Tetragonal AuNi5Sn2 from first principles

This crystal was built from PtNi5Sn2 (I4/mmm) by replacing Pt by Au.

Our DFT code relaxed the cell in r2SCAN, with our DFT code's soft PAW datasets, plane waves to 500 eV, Gaussian smearing of 0.1 eV. A copy was also relaxed with PBEsol (our DFT code).

Computing times, on virtual CPUs of a shared AMD EPYC server
Method | k-points | One run
r2SCAN (our DFT code) | 9×9×9 | 54 s on 1 CPU
PBEsol (our DFT code) | 9×9×9 | 40 s on 1 CPU
LAK (VASP) | 9×9×9 | not given
MS0 (VASP) | 9×9×9 | not given
HSE06 (our DFT code) | 7×7×7 | 47 s on 6 CPUs
PBEsol+DMFT (w2dynamics) | 10×10×10 | not given
One run is the wall time to compute the 8-atom cell from scratch, at fixed geometry with those k-points, plus any analysis of its bands, orbitals and charges, which differs between methods. DMFT's k-points and times are for primitive cells, which can have fewer atoms, and one run covers its bands and all the iterations of its loop.

The properties listed below are for a state with no moment on Ni. The resistivity is only the part that phonons cause in a perfect, ordered crystal, by the Boltzmann equation with harmonic phonons and no thermal expansion. In tests, half of 74 compounds measured 1.1 to 2 times r2SCAN's value, or 1.2 to 2.1 times PBEsol's, in part from their defects. A quarter measured more, carbides often several times as much, and a few about a third less than was computed. Spin-orbit coupling is left out, and can matter with Au: in tests with Ta, W, Re, Ir and Pt, leaving it out put the resistivity 4 to 36% low. The mean over directions is the inverse of the mean conductivity, and is near a polycrystal's value.

Formation energy (eV/atom): r2SCAN gives −0.047, PBEsol gives −0.145
Volume per atom (Å³): r2SCAN gives 13.58, PBEsol gives 13.42
Resistivity from phonons at 300 K (mean over directions), in μΩ cm: r2SCAN gives 22.5, PBEsol gives 21.5
Bulk modulus (GPa): PBEsol gives 181

It has no band gap in r2SCAN, and the states at the Fermi level are mainly Ni d. It has none in HSE06 either. Dynamical mean-field theory (PBEsol+DMFT in w2dynamics; U = 8.5 eV and J = 0.93 eV on Ni d) describes the paramagnet at 600 K. Such results depend on U and J. The paramagnet is a Fermi liquid. It has a mass enhancement of 1.5 and no large unscreened d moment.

At 0 K, r2SCAN finds no imaginary vibration in a supercell of 64 atoms.

The crystal is tetragonal (I4/mmm). Its primitive cell in POSCAR format:
AuNi5Sn2
1.0
-2.7415 2.7415 3.6126
2.7415 -2.7415 3.6126
2.7415 2.7415 -3.6126
Ni Sn Au
5 2 1
Direct
0 0 0
0.5 0.5 0.5
0.5 0 0
0 0 0.5
0 0.5 0
0.5 0 0.5
0 0.5 0.5
0.5 0.5 0